Trigonal AuCrSe2O8 from first principles

AuCrSe2O8 was built from AgCrSe2O8 (R-3) by replacing Ag by Au.

The geometry is from HSE06 (VASP, 520 eV cutoff) under symmetry constraints. Values from r2SCAN (VASP) and the machine-learned potential SevenNet-0 follow a separate relaxation.

Computing times, on virtual CPUs of a shared AMD EPYC server
Method | k-points | One run
HSE06 (VASP) | 3×3×3 | not given
r2SCAN (VASP) | 7×7×7 | not given
TASK (VASP) | 7×7×7 | not given
SevenNet-0 | n/a | under 1 s on 1 CPU
PBEsol+DMFT (w2dynamics) | 8×8×8 | 17 min on 8 CPUs
One run is the wall time to compute the 12-atom cell from scratch, at fixed geometry with those k-points, plus any analysis of its bands, orbitals and charges, which differs between methods. Semilocal runs correct the energies, forces and stresses of HSE06 (VASP) for a coarse k-mesh, and a single run's time leaves them out. DMFT's k-points and times are for primitive cells, which can have fewer atoms, and one run covers its bands and all the iterations of its loop.

A machine-learned potential finds that this structure, once disturbed, distorts and gains at least 83 meV per atom. The HSE06 k-mesh is coarse, which can put its gap about 0.05 eV off. The spins were started parallel, and another order may lie lower.

Property | Method and value
Band gap (eV) | HSE06 gives 2.79, r2SCAN gives 1.32
Formation energy (eV/atom) | HSE06 gives −0.768, r2SCAN gives −0.817
Spin moment per atom (μB) | HSE06 gives 0.25, r2SCAN gives 0.25
Volume per atom (Å³) | HSE06 gives 13.55, r2SCAN gives 12.70, SevenNet-0 gives 13.13

In HSE06 the conduction edge is mainly Au s. PBEsol in the program VASP disagrees on the band gap, giving 0.13 eV. Local-orbital vdW-DF-C09 in the program SIESTA disagrees on the band gap, giving 0.29 eV. Dynamical mean-field theory (PBEsol+DMFT in w2dynamics; U = 5.7 eV and J = 0.7 eV on Cr d; a static U of 8 eV on O p and 3 eV on Se p) describes the paramagnet at 600 K. Such results depend on U and J, and a gap is typically 0.6 eV off. The paramagnet is an insulator, whose states are 1% Cr d just below the gap and 4% just above. It has a gap of about 1.4 eV and unscreened d moments of up to 2.9 μB.

At 0 K, SevenNet-0 finds it unstable, with imaginary vibration at the zone centre (down to 40i cm⁻¹).

The crystal is trigonal (R-3). Its primitive cell in extended XYZ format, in Å:
12
Lattice="-4.8579 0 0 2.429 -4.2071 0 2.429 1.4024 7.9538" pbc="T T T"
O 0 -2.805 0.622
O 0 0 7.332
O -3.122 0.009 2.789
O 3.122 -2.814 5.165
O -0.86 -1.508 2.789
O 0.86 -1.297 5.165
O 1.553 -2.708 2.789
O -1.553 -0.097 5.165
Cr 2.429 -1.402 3.977
Se 0 -2.805 2.248
Se 0 0 5.706
Au 0 0 0